Relaxed structures: Ta2CrS6

In Ta2CrS6, every Cr atom was replaced by V or Nb. Each began in the structure of Ta2CrS6, and the atoms and the lattice relaxed within its symmetry.

Ta2CrS6 (P-31m), spin-polarized, relaxed in rev-vdW-DF2 (VASP):
{"group": "P-31m", "cell": {"a": 5.788, "c": 5.839}, "sites": [["Cr", "1a", 0, 0, 0], ["S", "6k", 0, 0.3245, 0.2542], ["Ta", "2c", "1/3", "2/3", 0]]}

Ta2VS6 (P-31m), spin-polarized, relaxed in r2SCAN+D3(BJ) (VASP) (doubtful):
{"group": "P-31m", "cell": {"a": 5.889, "c": 5.809}, "sites": [["S", "6k", 0, 0.3336, 0.251], ["Ta", "2c", "1/3", "2/3", 0], ["V", "1a", 0, 0, 0]]}

Ta2NbS6 (P-31m), relaxed in r2SCAN+D3(BJ) (VASP):
{"group": "P-31m", "cell": {"a": 5.834, "c": 5.906}, "sites": [["Nb", "1a", 0, 0, 0], ["S", "6k", 0, 0.3359, 0.2571], ["Ta", "2c", "1/3", "2/3", 0]]}

Ta2NbS6 (P-31m), held on the lattice of Ta2CrS6, relaxed in rev-vdW-DF2 (VASP):
{"group": "P-31m", "cell": {"a": 5.788, "c": 5.839}, "sites": [["Nb", "1a", 0, 0, 0], ["S", "6k", 0, 0.3352, 0.2652], ["Ta", "2c", "1/3", "2/3", 0]]}

Ta2NbS6 (P-31m), held on the lattice of Ta2CrS6, relaxed in r2SCAN+D3(BJ) (VASP):
{"group": "P-31m", "cell": {"a": 5.852, "c": 5.857}, "sites": [["Nb", "1a", 0, 0, 0], ["S", "6k", 0, 0.336, 0.2583], ["Ta", "2c", "1/3", "2/3", 0]]}
